Relaxed structures: Sc5Co2In4

Films of Sc5Co2In4 with (100) faces were cut to different thicknesses. Each has the bulk's composition, and bare surfaces. The in-plane lattice was held at the bulk's, and all atoms relaxed.

Sc5Co2In4 (Pbam), relaxed in r2SCAN:
{"group": "Pbam", "cell": {"a": 7.571, "b": 17.292, "c": 3.287}, "sites": [["Co", "4h", 0.0378, 0.3059, 0.5], ["In", "4h", 0.0657, 0.8476, 0.5], ["In", "4h", 0.1998, 0.5687, 0.5], ["Sc", "2a", 0, 0, 0], ["Sc", "4g", 0.1249, 0.4104, 0], ["Sc", "4g", 0.2424, 0.7217, 0]]}

Sc5Co2In4 (Pbam), relaxed in PBEsol:
{"group": "Pbam", "cell": {"a": 7.482, "b": 17.092, "c": 3.274}, "sites": [["Co", "4h", 0.0391, 0.306, 0.5], ["In", "4h", 0.0642, 0.8478, 0.5], ["In", "4h", 0.1988, 0.5678, 0.5], ["Sc", "2a", 0, 0, 0], ["Sc", "4g", 0.1259, 0.4099, 0], ["Sc", "4g", 0.2402, 0.7213, 0]]}

Sc5Co2In4 (Pbam), relaxed in r2SCAN+rVV10:
{"group": "Pbam", "cell": {"a": 7.542, "b": 17.23, "c": 3.272}, "sites": [["Co", "4h", 0.0383, 0.3059, 0.5], ["In", "4h", 0.0654, 0.8476, 0.5], ["In", "4h", 0.1996, 0.5687, 0.5], ["Sc", "2a", 0, 0, 0], ["Sc", "4g", 0.1256, 0.4109, 0], ["Sc", "4g", 0.2423, 0.7216, 0]]}

The (100) surface of Sc5Co2In4 (Pbam), 3.7 Å film, spin-polarized, relaxed in r2SCAN:
11
Lattice="17.2917 0 0 0 3.2872 0 0 0 16.5867" pbc="T T F"
Sc 12.121 0 6.604
In 9.458 1.644 6.971
Sc 6.783 0 7.161
Co 11.947 1.644 8.236
Sc 0 0 8.293
In 2.754 1.644 8.307
In 14.538 1.644 8.28
Co 5.345 1.644 8.351
Sc 10.509 0 9.426
In 7.834 1.644 9.616
Sc 5.171 0 9.982

The (100) surface of Sc5Co2In4 (Pbam), 3.7 Å film, spin-polarized, relaxed in PBEsol:
11
Lattice="17.0917 0 0 0 3.2743 0 0 0 16.5867" pbc="T T F"
Sc 12.046 0 6.728
In 9.387 1.637 7.031
Sc 6.737 0 7.09
Co 5.284 1.637 8.24
Sc 0 0 8.293
In 2.689 1.637 8.272
Co 11.808 1.637 8.347
In 14.402 1.637 8.315
Sc 10.355 0 9.496
In 7.704 1.637 9.556
Sc 5.046 0 9.859

The (100) surface of Sc5Co2In4 (Pbam), 3.7 Å film, spin-polarized, relaxed in r2SCAN+rVV10:
11
Lattice="17.2314 0 0 0 3.2717 0 0 0 16.5867" pbc="T T F"
Sc 12.081 0 6.602
In 9.425 1.636 6.98
Sc 6.756 0 7.152
Co 11.903 1.636 8.238
Sc 0 0 8.293
In 2.746 1.636 8.298
Co 5.329 1.636 8.349
In 14.486 1.636 8.288
Sc 10.475 0 9.434
In 7.806 1.636 9.607
Sc 5.15 0 9.985

The (100) surface of Sc5Co2In4 (Pbam), 7.5 Å film, relaxed in r2SCAN:
22
Lattice="17.2917 0 0 0 3.2872 0 0 0 20.3248" pbc="T T F"
Sc 12.253 0 6.892
In 9.617 1.644 6.964
Sc 6.944 0 7.546
In 14.777 1.644 7.507
Sc 0.023 0 7.947
In 2.767 1.644 8.387
Co 5.386 1.644 8.435
Co 11.98 1.644 8.684
Sc 10.209 0 9.521
Sc 13.569 0 10.046
In 7.578 1.644 10.03
Sc 4.923 0 10.279
In 16.224 1.644 10.294
Sc 1.563 0 10.804
Co 3.335 1.644 11.64
In 11.413 1.644 11.937
Co 14.031 1.644 11.89
Sc 8.668 0 12.377
Sc 15.59 0 12.779
In 6.131 1.644 12.818
Sc 3.607 0 13.433
In 0.972 1.644 13.361

The (100) surface of Sc5Co2In4 (Pbam), 7.5 Å film, relaxed in PBEsol:
22
Lattice="17.0917 0 0 0 3.2743 0 0 0 20.3248" pbc="T T F"
Sc 12.098 0 6.921
In 9.486 1.637 7.035
Sc 6.844 0 7.538
In 14.596 1.637 7.554
Sc 0.016 0 7.978
In 2.736 1.637 8.393
Co 5.332 1.637 8.445
Co 11.856 1.637 8.697
Sc 10.11 0 9.545
In 7.513 1.637 10.002
Sc 13.418 0 10.057
Sc 4.872 0 10.268
In 16.059 1.637 10.322
Sc 1.564 0 10.78
Co 3.31 1.637 11.628
In 11.282 1.637 11.932
Co 13.877 1.637 11.88
Sc 8.562 0 12.347
Sc 15.389 0 12.787
In 6.05 1.637 12.771
In 0.94 1.637 13.289
Sc 3.552 0 13.404

The (100) surface of Sc5Co2In4 (Pbam), 7.5 Å film, relaxed in r2SCAN+rVV10:
22
Lattice="17.2314 0 0 0 3.2717 0 0 0 20.3248" pbc="T T F"
Sc 12.211 0 6.888
In 9.583 1.636 6.977
Sc 6.92 0 7.54
In 14.722 1.636 7.522
Sc 0.026 0 7.949
In 2.757 1.636 8.397
Co 5.366 1.636 8.437
Co 11.94 1.636 8.687
Sc 10.171 0 9.525
Sc 13.523 0 10.045
In 7.552 1.636 10.028
Sc 4.907 0 10.28
In 16.168 1.636 10.297
Sc 1.555 0 10.8
Co 3.325 1.636 11.638
In 11.373 1.636 11.927
Co 13.982 1.636 11.888
Sc 8.642 0 12.375
Sc 15.535 0 12.784
In 6.107 1.636 12.803
In 0.967 1.636 13.348
Sc 3.596 0 13.436

The (100) surface of Sc5Co2In4 (Pbam), 11.2 Å film, relaxed in r2SCAN:
33
Lattice="17.2917 0 0 0 3.2872 0 0 0 24.0628" pbc="T T F"
In 9.563 1.644 6.674
Sc 12.302 0 6.814
Sc 6.831 0 7.323
In 14.727 1.644 7.743
Sc 17.24 0 8.172
Co 5.268 1.644 8.271
In 2.641 1.644 8.606
Co 11.972 1.644 8.562
Sc 10.128 0 9.204
In 7.5 1.644 9.744
Sc 4.87 0 10.193
Sc 13.452 0 10.255
In 16.097 1.644 10.516
Sc 1.545 0 11.036
In 11.252 1.644 11.497
Co 3.358 1.644 11.69
Sc 8.646 0 12.031
Co 13.933 1.644 12.373
In 6.04 1.644 12.566
Sc 15.747 0 13.027
In 1.195 1.644 13.547
Sc 3.839 0 13.808
Sc 12.421 0 13.87
In 9.791 1.644 14.319
Sc 7.164 0 14.859
Co 5.32 1.644 15.501
In 14.651 1.644 15.456
Co 12.024 1.644 15.792
Sc 0.052 0 15.891
In 2.565 1.644 16.32
Sc 10.461 0 16.74
Sc 4.99 0 17.249
In 7.729 1.644 17.389

The (100) surface of Sc5Co2In4 (Pbam), 11.2 Å film, relaxed in PBEsol:
33
Lattice="17.0917 0 0 0 3.2743 0 0 0 24.0628" pbc="T T F"
In 9.429 1.637 6.758
Sc 12.148 0 6.864
Sc 6.721 0 7.356
In 14.544 1.637 7.794
Sc 17.034 0 8.21
Co 5.205 1.637 8.314
In 2.603 1.637 8.645
Co 11.835 1.637 8.604
Sc 10.011 0 9.243
In 7.425 1.637 9.754
Sc 4.813 0 10.218
Sc 13.303 0 10.285
In 15.922 1.637 10.538
Sc 1.529 0 11.043
In 11.12 1.637 11.505
Co 3.316 1.637 11.69
Sc 8.546 0 12.031
Co 13.775 1.637 12.372
In 5.972 1.637 12.557
Sc 15.563 0 13.02
In 1.17 1.637 13.525
Sc 3.789 0 13.777
Sc 12.279 0 13.845
In 9.667 1.637 14.308
Sc 7.08 0 14.819
In 14.489 1.637 15.417
Co 5.256 1.637 15.459
Co 11.887 1.637 15.748
Sc 0.058 0 15.852
In 2.548 1.637 16.269
Sc 10.37 0 16.706
Sc 4.944 0 17.199
In 7.663 1.637 17.305

The (100) surface of Sc5Co2In4 (Pbam), 11.2 Å film, relaxed in r2SCAN+rVV10:
33
Lattice="17.2314 0 0 0 3.2717 0 0 0 24.0628" pbc="T T F"
In 9.528 1.636 6.697
Sc 12.259 0 6.82
Sc 6.807 0 7.324
In 14.671 1.636 7.762
Sc 17.183 0 8.173
Co 5.247 1.636 8.277
In 2.63 1.636 8.623
Co 11.93 1.636 8.574
Sc 10.088 0 9.218
In 7.472 1.636 9.748
Sc 4.855 0 10.2
Sc 13.406 0 10.26
In 16.041 1.636 10.519
Sc 1.529 0 11.037
In 11.213 1.636 11.501
Co 3.346 1.636 11.69
Sc 8.616 0 12.031
Co 13.886 1.636 12.373
In 6.019 1.636 12.562
Sc 15.702 0 13.026
In 1.19 1.636 13.543
Sc 3.826 0 13.803
Sc 12.377 0 13.863
In 9.759 1.636 14.315
Sc 7.143 0 14.845
In 14.601 1.636 15.439
Co 5.301 1.636 15.488
Co 11.985 1.636 15.786
Sc 0.048 0 15.89
In 2.56 1.636 16.301
Sc 10.424 0 16.739
Sc 4.972 0 17.243
In 7.704 1.636 17.366
